Orthorhombic Ho2HfV2Ga6 from first principles

The starting structure is that of Hf3V2Ga6 (Pmmn), with the Hf on one of its sites replaced by Ho.

VASP relaxed the atoms and the lattice in PBE, with PBE PAW potentials (V_pv, Ga_d, Ho_3, Hf_pv), a 520 eV cutoff, Gaussian smearing of 0.1 eV and 5×3×3 k-points along the computed cell's own vectors. The spins are collinear and spin–orbit coupling is left out, so no moment has an orbital part. An atom's moment is the part within a sphere round it, so the atoms' moments needn't add up to the cell's. In a test, such moments on V to Ni lay typically 0.2 to 0.4 μB from measured ordered moments. In a test, a search of spin orders like the one below ended with antiparallel spins for three in four known antiferromagnets, and with parallel ones for seven in eight ferromagnets.

Computing times, on virtual CPUs of a shared Intel Xeon server
Method | k-points | Work | Runs | Total CPU time
PBE (VASP) | 5×3×3 | 1 cell of 22 atoms, relaxed | 6 | 6.2 h
A total includes any relaxation, mostly from another method's geometry, and further runs for band edges, spin states, other properties or references, whose cells and meshes can differ.

The 4f electrons of Ho are frozen in the core, as in Ho³⁺, so no computed moment includes theirs. By Hund's rules the free ion has 10 μB, from spin and orbit together, and a crystal's field can lower that. The PBE formation energy is against the pure elements, each relaxed by the same method, and has no fitted corrections. In a test on known compounds, such values lay typically 0.05 eV per atom from measured enthalpies, and over 0.18 in one case of ten. It doesn't show whether the crystal is stable against other compounds.

The crystal is orthorhombic (Pmmn). Its 22-atom cell in extended XYZ format, in Å:
22
Lattice="5.5697 0 0 0 9.091 0 0 0 7.972" pbc="T T T"
V 1.392 2.273 3.986
V 1.392 6.818 3.986
V 4.177 2.273 3.986
V 4.177 6.818 3.986
Ga 2.785 1.689 1.868
Ga 2.785 7.402 1.868
Ga 0 2.857 6.104
Ga 0 6.234 6.104
Ga 2.785 4.546 5.019
Ga 0 0 2.953
Ga 0 4.546 3.554
Ga 2.785 0 4.418
Ga 1.471 4.546 7.564
Ga 4.099 4.546 7.564
Ga 1.314 0 0.408
Ga 4.255 0 0.408
Ho 2.785 7.127 6.74
Ho 2.785 1.964 6.74
Ho 0 6.509 1.232
Ho 0 2.582 1.232
Hf 2.785 4.546 2.213
Hf 0 0 5.759

Spin moments in μB, without the 4f electrons of Ho, in the same order of atoms:
PBE: 1.18 −1.18 −1.18 1.18 0.00 0.00 0.00 0.00 0.00 0.00 0.00 0.00 0.00 0.00 0.00 0.00 0.00 0.00 0.00 0.00 0.00 0.00

Property | Method and value
Net spin moment of the 22-atom cell, without the 4f electrons of Ho | PBE gives 0.00 μB
Formation energy | PBE gives −0.410 eV/atom
Volume | PBE gives 18.35 Å³ per atom

In PBE the state given has antiparallel spins that cancel, and no gap or one of under 0.1 eV. Its spins started with sizes of 2.5 μB on V. The crystal was first relaxed from a start with parallel spins, and two other patterns of signs were then tried at that geometry. The lower lay 40 meV per atom of V below the first state, so it was relaxed in its turn and is the one given. The first had parallel spins, with a net moment of 1.83 μB for this cell. An order that wasn't tried may lie lower. The relaxation kept the symmetry of the atoms and their starting spins. Any distortions of under 0.02 Å were then averaged out.